Trigonal Ni5Cu3Al4 from first principles

This crystal was modelled from Ni5Cu3In4 (P3m1; itself made from Ni2In by substitution) by replacing In by Al.

Method
PBEsol: plane-wave DFT (VASP), gave the structure
SevenNet-0: machine-learned potential, relaxed for itself

Computing times, on virtual CPUs of a shared server
Method | k-points | One run
PBEsol (VASP) | 8×8×3 | 2.5 min on 1 CPU
SevenNet-0 | n/a | under 1 s on 1 CPU
One run is the wall time to compute the 12-atom cell from scratch, at fixed geometry with those k-points, plus any analysis of its bands, orbitals and charges, which differs between methods.

The density of states is a broadened average over interpolated bands, and can be 20% or more from the value at the Fermi level itself. The properties listed below are for a state with no moment on Ni.

Structure
The crystal is trigonal, P3m1 (No. 156), with a = 4.013 Å, c = 9.944 Å. Its sites are Ni 1b (1/3, 2/3, 0.251), 1b (1/3, 2/3, 0.003), 1c (2/3, 1/3, 0.158), 1b (1/3, 2/3, 0.501), 1c (2/3, 1/3, 0.657); Cu 1a (0, 0, 0.338), 1b (1/3, 2/3, 0.751), 1a (0, 0, 0.838); Al 1a (0, 0, 0.095), 1c (2/3, 1/3, 0.407), 1a (0, 0, 0.591), 1c (2/3, 1/3, 0.911).

Stability
At 0 K, SevenNet-0 finds almost no stiffness against one strain.

Properties
Formation energy (eV/atom): PBEsol gives −0.416, SevenNet-0 gives −0.431
Volume per atom (Å³): PBEsol gives 11.56, SevenNet-0 gives 11.89
Density of states within 0.4 eV of E_F (states/eV per atom): PBEsol gives 0.49

It has no band gap in PBEsol, and the states at the Fermi level are mainly Ni d.